Trigonal Ba2Gd3Al9 from first principles

The starting structure is that of Ba2Ca3Al9 (R3m), with Ca replaced by Gd.

Method
VASP relaxed the atoms and the lattice in PBE+U, with PBE PAW potentials (Al, Ba_sv_GW, Gd), a 520 eV cutoff, Gaussian smearing of 0.1 eV, U = 6 eV on Gd f and 5×5×5 k-points along the computed cell's own vectors. The spins are collinear and spin–orbit coupling is left out, so no moment has an orbital part. An atom's moment is the part within a sphere round it, so the atoms' moments needn't add up to the cell's. In a test, a search of spin orders like the one below ended with antiparallel spins for three in four known antiferromagnets, and with parallel ones for seven in eight ferromagnets.

Computing times, on virtual CPUs of a shared Intel Xeon server
Method | k-points | Work | Runs | Total CPU time
PBE+U (VASP) | 5×5×5 | 1 cell of 14 atoms, relaxed | 7 | 28 h
A total includes any relaxation, mostly from another method's geometry, and further runs for band edges, spin states, other properties or references, whose cells and meshes can differ.

The PBE+U formation energy is against the pure elements, each relaxed by the same method, and has no fitted corrections. In a test on known compounds, such values lay typically 0.05 eV per atom from measured enthalpies, and over 0.18 in one case of ten. It doesn't show whether the crystal is stable against other compounds.

Structure
The crystal is trigonal, R3m (No. 160, hexagonal axes), with a = 5.710 Å, c = 35.492 Å. These and the sites are of the conventional cell, and the computed one has 14 atoms.

Element | Site | Position | Spin moment in PBE+U (μB)
Al | 3a | 0, 0, 0.1232 | −0.01
Al | 3a | 0, 0, 0.8774 | −0.01
Al | 9b | 0.0116, 0.5058, 0.2698 | −0.02
Al | 9b | 0.1713, 0.3426, 0.0620 | −0.01
Al | 3a | 0, 0, 0.9995 | −0.01
Ba | 3a | 0, 0, 0.5005 | 0.01
Ba | 3a | 0, 0, 0.7844 | 0.00
Gd | 3a | 0, 0, 0.3161 | 7.01
Gd | 3a | 0, 0, 0.6836 | 7.00
Gd | 3a | 0, 0, 0.2200 | 7.02

Results
Property | Method and value
Net spin moment of the 14-atom cell | PBE+U gives 22.29 μB
Formation energy | PBE+U gives −0.373 eV/atom
Volume | PBE+U gives 23.86 Å³ per atom

In PBE+U the state given has parallel spins, and no gap or one of under 0.1 eV. Its spins started with sizes of 7 μB on Gd. The crystal was first relaxed from a start with parallel spins, and two other patterns of signs were then tried at that geometry. The first state is the one given. The nearest other had antiparallel spins that cancel, and lay within 1 meV per atom of Gd of it, above or below. So small a difference leaves the true order open. The relaxation kept the symmetry of the atoms and their starting spins. Any distortions of under 0.02 Å were then averaged out.